Tetragonal La2IrCuC from first principles

This crystal was derived from La2CoCuC (P4/mmm) by replacing Co by Ir.

r2SCAN: meta-GGA DFT (our DFT code), gave the structure
HSE06: hybrid DFT (our DFT code), relaxed for itself

Computing times, on virtual CPUs of a shared Intel Xeon server
Method | k-points | One run
r2SCAN (our DFT code) | 7×7×10 | 72 s on 1 CPU
r2SCAN+rVV10 (our DFT code) | 7×7×10 | 47 s on 1 CPU
HISS (our DFT code) | 6×6×8 | 1.7 min on 4 CPUs
HSE06 (our DFT code) | 6×6×8 | 1.7 min on 4 CPUs
One run is the wall time to compute the 5-atom cell from scratch, at fixed geometry with those k-points, plus any analysis of its bands, orbitals and charges, which differs between methods.

The formation energy's elemental references include diamond-cubic C. The plasma energy is the unscreened one, from the bands' slopes on the Fermi surface, which was sampled on a fine grid of its own, and not on the k-mesh. It is not the plasmon's energy, which is shifted by transitions between bands. Among metals that have been measured, Drude fits to optical data mostly come within 10% of such values for simple and noble metals. They are up to about 40% lower for transition metals and their compounds, and lower still for strongly correlated ones. The mean over directions is a root mean square. Spin-orbit coupling can matter with Ir: in tests on metals with 5d elements, it lowered the plasma energy by 5% typically and 17% at most. The product ρλ of resistivity and mean free path follows from the Fermi surface alone, which was sampled on a fine grid of its own, and not on the k-mesh. It assumes one mean free path λ for all electrons, and gives neither ρ nor λ by itself. The smaller it is, the less resistivity a thin film's or wire's surfaces add. As a guide to real films it is rough: among metals that have been measured, fits to resistivity against thickness match it for some, and are larger for most, at times tenfold. The mean over directions is a harmonic one. Spin-orbit coupling can matter with Ir: in tests on W and Pt, it raised ρλ by 10 to 25%. HSE06 tends to make a metal's bands too wide and its moments too large, so a GGA is often nearer to measurement.

The crystal is tetragonal (P4/mmm). Its primitive cell in POSCAR format:
La2IrCuC
1.0
5.3332 0 0
0 5.3332 0
0 0 3.8429
C Ir Cu La
1 1 1 2
Direct
0 0 0.5
0 0 0
0.5 0.5 0
0 0.5 0.5
0.5 0 0.5

At 0 K, PBEsol in our DFT code finds an imaginary vibration in a supercell of 80 atoms, which may only come from too few k-points, though HSE06 finds no imaginary vibration at the zone centre.

Property | r2SCAN | HSE06
Formation energy (eV/atom) | −0.440 | −0.466
Volume per atom (Å³) | 21.86 | 21.82
Drude plasma energy (mean over directions), in eV | 4.05 | n/a
Resistivity times mean free path, ρλ (mean over directions), in 10⁻¹⁶ Ω m² | 19.3 | n/a

It has no band gap in r2SCAN. It has none in HISS or HSE06 either. PBEsol in our DFT code disagrees on the formation energy, giving −0.307 eV/atom. N12 in the program VASP disagrees on the formation energy, giving −0.313 eV/atom.